Relaxed structures: Cs3RbBr4

One point defect at a time was put into Cs3RbBr4: Br interstitial; Rb interstitial; O interstitial. The perfect cell has 32 atoms. Its lattice was held, and the atoms relaxed.

Cs3RbBr4 (I4/mmm), relaxed in r2SCAN+rVV10:
{"group": "I4/mmm", "cell": {"a": 7.144, "c": 14.267}, "sites": [["Br", "4c", 0, 0.5, 0], ["Br", "4e", 0, 0, 0.2584], ["Cs", "2a", 0, 0, 0], ["Cs", "4d", 0, 0.5, 0.25], ["Rb", "2b", 0, 0, 0.5]]}

A neutral Br interstitial in Cs3RbBr4 (I4/mmm), 32-atom cell, spin-polarized, relaxed in r2SCAN:
33
Lattice="7.235 7.235 0 -7.235 7.235 0 0 -7.235 14.4454" pbc="T T T"
Br -0.028 3.563 0.008
Br 3.672 7.263 0.008
Br -3.704 3.704 3.472
Br 3.58 3.655 3.469
Cs -3.506 7.277 3.5
Cs -0.042 10.741 3.5
Br 0.179 -0.179 3.628
Cs -0.073 3.495 3.642
Br 0.081 7.154 3.629
Cs 3.74 7.308 3.642
Br -1.695 1.695 6.628
Rb -0.169 7.404 7.135
Rb 0.483 -0.483 7.182
Br 3.713 0.182 7.194
Br 7.053 3.522 7.194
Cs 3.54 3.695 7.174
Br 0.053 4.108 7.189
Br 3.127 7.182 7.189
Cs -3.943 3.943 7.312
Br 0.099 -0.099 10.606
Cs -3.555 0.048 10.74
Cs -0.048 3.555 10.74
Br 0.043 7.192 10.677
Cs -0.058 -3.694 10.872
Cs 3.694 0.058 10.872
Br -3.679 3.679 10.946
Br 3.576 3.659 10.925
Br -3.557 0.027 14.347
Br -0.027 3.557 14.347
Rb 3.598 -3.598 14.439
Cs 0.06 -0.06 14.387
Rb 3.595 3.64 14.433
Cs 0.061 7.174 14.4

A neutral Br interstitial in Cs3RbBr4 (I4/mmm), 32-atom cell, spin-polarized, relaxed in PBEsol:
33
Lattice="7.1223 7.1223 0 -7.1223 7.1223 0 0 -7.1223 14.2208" pbc="T T T"
Br -0.026 3.512 0.001
Br 3.61 7.148 0.001
Br -3.646 3.646 3.417
Br 3.529 3.593 3.427
Cs -3.461 7.157 3.45
Cs -0.035 10.583 3.45
Br 0.17 -0.17 3.555
Cs -0.07 3.446 3.572
Br 0.075 7.047 3.567
Cs 3.676 7.192 3.572
Br -1.68 1.68 6.437
Rb -0.15 7.273 7.023
Rb 0.455 -0.455 7.096
Br 3.657 0.166 7.087
Br 6.956 3.466 7.087
Cs 3.5 3.623 7.056
Br 0.067 4.007 7.077
Br 3.115 7.056 7.077
Cs -3.875 3.875 7.212
Br 0.082 -0.082 10.473
Br 0.035 7.088 10.522
Cs -3.514 0.043 10.589
Cs -0.043 3.514 10.589
Cs -0.058 -3.627 10.706
Cs 3.627 0.058 10.706
Br 3.521 3.601 10.738
Br -3.62 3.62 10.771
Br -3.507 0.025 14.13
Br -0.025 3.507 14.13
Rb 3.543 -3.543 14.219
Cs 0.053 -0.053 14.174
Rb 3.539 3.583 14.208
Cs 0.055 7.068 14.181

A neutral Br interstitial in Cs3RbBr4 (I4/mmm), 32-atom cell, spin-polarized, relaxed in r2SCAN+rVV10:
33
Lattice="7.1438 7.1438 0 -7.1438 7.1438 0 0 -7.1438 14.2673" pbc="T T T"
Br -0.037 3.504 0.012
Br 3.64 7.181 0.012
Br 3.524 3.62 3.438
Br -3.663 3.663 3.456
Cs -3.432 7.194 3.462
Cs -0.051 10.576 3.462
Br 0.197 -0.197 3.588
Cs -0.074 3.424 3.602
Br 0.115 7.028 3.576
Cs 3.719 7.218 3.602
Br -1.672 1.672 6.565
Rb -0.186 7.33 7.035
Rb 0.491 -0.491 7.081
Br 3.667 0.214 7.102
Br 6.93 3.477 7.102
Cs 3.463 3.681 7.098
Br 0.018 4.091 7.103
Br 3.053 7.126 7.103
Cs -3.909 3.909 7.218
Br 0.119 -0.119 10.465
Br 0.07 7.074 10.528
Cs -3.484 0.06 10.597
Cs -0.06 3.484 10.597
Cs -0.067 -3.67 10.732
Cs 3.67 0.067 10.732
Br -3.643 3.643 10.814
Br 3.516 3.628 10.797
Cs 0.074 -0.074 14.194
Br -3.5 0.035 14.169
Br -0.035 3.5 14.169
Cs 0.074 7.07 14.212
Rb -3.601 -3.543 14.265
Rb 3.546 -3.546 14.265

A neutral Rb interstitial in Cs3RbBr4 (I4/mmm), 32-atom cell, relaxed in r2SCAN:
33
Lattice="7.235 7.235 0 -7.235 7.235 0 0 -7.235 14.4454" pbc="T T T"
Br -3.623 7.207 0.004
Rb -3.557 10.792 0.008
Br 0.028 10.858 0.004
Cs 0.228 3.81 3.365
Cs 3.425 7.007 3.365
Br 3.712 3.523 3.507
Br -3.56 3.56 3.482
Cs -3.599 7.179 3.591
Cs 0.056 10.834 3.591
Br 0.028 -0.028 3.717
Br -0.044 7.279 3.686
Rb -1.817 1.817 5.526
Br 3.653 0.073 7.227
Br 7.162 3.582 7.227
Cs 3.574 3.661 7.23
Br -0.027 3.823 7.212
Rb -0.073 7.308 7.206
Br 3.412 7.262 7.212
Rb 0.305 -0.305 7.429
Cs -3.842 3.842 7.625
Br 0.029 -0.029 10.725
Br 0.012 7.223 10.683
Cs -0.054 -3.66 10.866
Cs -3.621 0.009 10.851
Cs 3.66 0.054 10.866
Cs -0.009 3.621 10.851
Br 3.591 3.644 10.92
Br -3.648 3.648 11.072
Br 0.02 -3.61 14.386
Cs -0.026 0.026 14.373
Br 3.61 -0.02 14.386
Rb 3.617 3.618 14.397
Cs 0.006 7.229 14.386

A neutral Rb interstitial in Cs3RbBr4 (I4/mmm), 32-atom cell, relaxed in PBEsol:
33
Lattice="7.1223 7.1223 0 -7.1223 7.1223 0 0 -7.1223 14.2208" pbc="T T T"
Br -3.568 7.096 0.005
Rb -3.501 10.623 0.003
Br 0.026 10.691 0.005
Cs 0.223 3.753 3.304
Cs 3.369 6.899 3.304
Br -3.514 3.514 3.433
Br 3.649 3.474 3.462
Cs -3.543 7.073 3.535
Cs 0.05 10.666 3.535
Br 0.032 -0.032 3.641
Br -0.042 7.165 3.617
Rb -1.786 1.786 5.43
Br 3.598 0.068 7.115
Br 7.054 3.524 7.115
Cs 3.522 3.6 7.115
Br -0.019 3.753 7.106
Br 3.369 7.141 7.106
Rb -0.065 7.188 7.098
Rb 0.302 -0.302 7.333
Cs -3.781 3.781 7.502
Br 0.01 7.113 10.535
Br 0.023 -0.023 10.58
Cs -0.054 -3.601 10.699
Cs -3.568 0.008 10.686
Cs 3.601 0.054 10.699
Cs -0.008 3.568 10.686
Br 3.535 3.587 10.735
Br -3.59 3.59 10.885
Br 0.021 -3.552 14.16
Cs -0.029 0.029 14.152
Br 3.552 -0.021 14.16
Rb 3.56 3.562 14.172
Cs 0.005 7.118 14.165

A neutral Rb interstitial in Cs3RbBr4 (I4/mmm), 32-atom cell, relaxed in r2SCAN+rVV10:
33
Lattice="7.1438 7.1438 0 -7.1438 7.1438 0 0 -7.1438 14.2673" pbc="T T T"
Br -3.581 7.115 0.007
Rb -3.514 10.658 0.029
Br 0.029 10.725 0.007
Cs 0.231 3.75 3.335
Cs 3.394 6.913 3.335
Br -3.51 3.51 3.417
Br 3.681 3.463 3.483
Cs -3.556 7.075 3.547
Cs 0.069 10.699 3.547
Br 0.029 -0.029 3.649
Br -0.043 7.187 3.646
Rb -1.796 1.796 5.459
Br 3.604 0.076 7.127
Br 7.068 3.539 7.127
Cs 3.527 3.617 7.145
Br -0.025 3.784 7.135
Rb -0.08 7.224 7.111
Br 3.36 7.169 7.135
Rb 0.281 -0.281 7.322
Cs -3.789 3.789 7.533
Br 0.014 7.13 10.542
Br 0.026 -0.026 10.595
Cs -0.051 -3.611 10.72
Cs -3.573 0.014 10.722
Cs 3.611 0.051 10.72
Cs -0.014 3.573 10.722
Br 3.544 3.6 10.783
Br -3.604 3.604 10.954
Br 0.024 -3.56 14.204
Cs -0.027 0.027 14.206
Br 3.56 -0.024 14.204
Rb 3.577 3.567 14.215
Cs 0.001 7.142 14.198

A neutral O interstitial in Cs3RbBr4 (I4/mmm), 32-atom cell, relaxed in r2SCAN:
33
Lattice="7.235 7.235 0 -7.235 7.235 0 0 -7.235 14.4454" pbc="T T T"
Br -3.595 7.186 0.045
Rb -3.597 10.782 0.041
Rb 3.641 10.823 0.001
Cs 0.033 14.406 0.028
Br 3.64 7.184 0.056
Br -3.601 3.546 3.454
Br 3.64 3.569 3.532
Cs 0.01 3.545 3.605
Br 0.058 7.158 3.646
Cs 3.627 7.196 3.624
Cs 0.03 10.767 3.586
Br 0.008 -0.084 3.742
Cs -3.558 7.155 3.759
O -2.74 6.558 6.599
Rb -0.361 -0.074 7.177
Br 0.038 3.426 7.218
Br 7.181 3.609 7.197
Cs -3.606 3.764 7.188
Cs 3.601 3.77 7.206
Rb -0.078 7.154 7.151
Br 3.466 7.323 7.246
Br 3.108 0.164 7.385
Br 0.021 -0.053 10.643
Br -0.013 7.179 10.701
Cs 0.032 -3.675 10.803
Cs 0.015 3.565 10.812
Cs -3.629 -0.009 10.871
Br 3.641 3.586 10.927
Cs 3.643 -0.039 10.987
Br -3.595 3.604 10.979
Br 0.025 -3.684 14.421
Cs 0.011 -0.066 14.422
Br 0.02 3.555 14.417

A neutral O interstitial in Cs3RbBr4 (I4/mmm), 32-atom cell, relaxed in PBEsol:
33
Lattice="7.1223 7.1223 0 -7.1223 7.1223 0 0 -7.1223 14.2208" pbc="T T T"
Br -3.537 7.072 0.037
Rb -3.539 10.611 0.041
Rb 3.587 10.656 0.002
Cs 0.036 14.181 0.028
Br 3.584 7.071 0.061
Br -3.545 3.49 3.411
Cs 0.012 3.489 3.549
Br 3.584 3.515 3.49
Cs 0.029 10.601 3.53
Br 0.055 7.047 3.575
Cs 3.568 7.085 3.567
Br 0.006 -0.082 3.669
Cs -3.506 7.044 3.697
O -2.712 6.446 6.48
Rb -0.084 7.043 7.038
Rb -0.361 -0.079 7.059
Br 0.045 3.362 7.108
Br 7.07 3.553 7.085
Cs -3.549 3.704 7.076
Cs 3.547 3.722 7.094
Br 3.408 7.209 7.132
Br 3.054 0.181 7.292
Br 0.027 -0.052 10.486
Br -0.011 7.067 10.549
Cs 0.032 -3.617 10.635
Cs 0.017 3.508 10.645
Cs -3.57 -0.008 10.699
Br 3.585 3.529 10.744
Cs 3.59 -0.039 10.831
Br -3.537 3.549 10.796
Br 0.027 -3.628 14.197
Cs 0.011 -0.066 14.199
Br 0.022 3.498 14.194

A neutral O interstitial in Cs3RbBr4 (I4/mmm), 32-atom cell, relaxed in r2SCAN+rVV10:
33
Lattice="7.1438 7.1438 0 -7.1438 7.1438 0 0 -7.1438 14.2673" pbc="T T T"
Rb -3.542 3.541 0.001
Br 3.596 7.098 0.044
Rb -3.545 10.652 0.04
Cs 0.035 14.217 0.02
Br -3.546 7.098 0.069
Br -3.549 3.512 3.424
Br 3.6 3.532 3.488
Cs 0.035 10.618 3.536
Cs 0.016 3.489 3.554
Br 0.052 7.053 3.599
Cs 3.582 7.111 3.582
Br 0.009 -0.096 3.687
Cs -3.517 7.077 3.734
O -2.717 6.538 6.587
Rb -0.405 -0.091 7.077
Br 0.025 3.374 7.122
Br 7.09 3.545 7.103
Cs -3.572 3.743 7.113
Cs 3.553 3.726 7.118
Rb -0.069 7.067 7.07
Br 3.388 7.255 7.168
Br 2.966 0.186 7.284
Br 0.036 -0.066 10.495
Br 0.012 7.075 10.568
Cs 0.05 -3.641 10.665
Cs 0.034 3.507 10.671
Cs -3.563 -0.013 10.752
Cs 3.62 -0.042 10.814
Br 3.615 3.539 10.791
Br -3.531 3.554 10.843
Br 0.03 -3.643 14.237
Cs 0.016 -0.072 14.227
Br 0.027 3.502 14.233
